Relaxed structures: Na4NpO5

One point defect at a time was put into Na4NpO5: O vacancy (6-fold site); O vacancy (5-fold site); Np-on-Na antisite. The perfect cell has 30 atoms. In each cell the atoms and the lattice relaxed.

A neutral O vacancy (6-fold site) in Na4NpO5 (I4/m), 30-atom cell, spin-polarized, relaxed in PBEsol:
{"group": "I4/m", "cell": {"a": 7.554, "c": 13.965}, "sites": [["Na", "8h", 0.1042, 0.3042, 0.5], ["Na", "16i", 0.1036, 0.3044, 0.1658], ["Np", "2a", 0, 0, 0], ["Np", "4e", 0, 0, 0.3225], ["O", "4e", 0, 0, 0.1644], ["O", "8h", 0.0768, 0.2532, 0], ["O", "16i", 0.0775, 0.2536, 0.333]]}

A neutral O vacancy (5-fold site) in Na4NpO5 (I4/m), 30-atom cell, spin-polarized, relaxed in PBEsol:
29
Lattice="0.0041 -7.529 0 7.6078 -0.004 0 -3.806 3.7665 6.8829" pbc="T T T"
Na 2.985 -6.024 0.014
Na 6.139 -4.524 0.004
Na 4.556 -1.498 0.004
Na 1.507 -2.993 0.095
Na 5.309 0.77 2.2
O 3.242 -5.729 2.309
Na 0.754 -5.261 2.29
O 5.752 -4.375 2.298
Np 3.82 -3.792 2.301
O 1.897 -3.219 2.323
Na -0.821 -2.258 2.28
O 4.406 -1.853 2.304
Na 2.333 -0.758 2.29
O -0.044 -0.007 2.363
Na -1.413 -4.251 4.589
O 3.833 -3.797 4.589
Na 1.557 -2.975 4.589
O -0.575 -1.934 4.589
Na 4.384 -1.517 4.589
O 2.074 -0.597 4.589
Np 0.1 -0.053 4.589
Na 2.872 1.576 4.589
O 0.504 1.903 4.589
O -0.044 -0.007 6.814
O 1.897 -3.219 6.854
O -3.202 -1.849 6.873
O 3.238 1.8 6.868
O -1.86 3.158 6.879
Np -3.791 3.741 6.876

A neutral Np-on-Na antisite in Na4NpO5 (I4/m), 30-atom cell, spin-polarized, relaxed in PBEsol:
30
Lattice="-0.0487 -7.6881 0 7.3942 0.0486 0 -3.6728 3.8198 6.9539" pbc="T T T"
O 5.454 -7.027 0.001
Na 2.923 -6.129 0.021
O 0.584 -5.669 0.003
Na 5.902 -4.635 0.008
Na 1.402 -3.183 0.046
Na 4.352 -1.448 0.021
O 1.937 -0.556 0.015
Np -0.018 -7.643 0.071
Np 3.704 -3.774 2.247
Na 0.63 -5.316 2.297
O 5.61 -4.375 2.303
O 1.781 -3.207 2.317
Na -0.75 -2.309 2.297
O 4.305 -1.801 2.315
Na 2.23 -0.815 2.31
Na 5.123 0.686 2.272
O -0.021 -0.008 2.387
O 3.038 -5.897 2.504
Na -1.408 -4.54 4.636
O 3.618 -4.027 4.636
Na 1.477 -2.973 4.636
O -0.588 -1.948 4.636
Na 4.43 -1.551 4.636
O 2.108 -0.462 4.636
Np -0.075 0.004 4.636
O -2.252 0.723 4.636
Np 3.047 1.508 4.636
O 0.781 1.965 4.636
O 3.087 1.791 6.768
O -0.021 -0.008 6.885
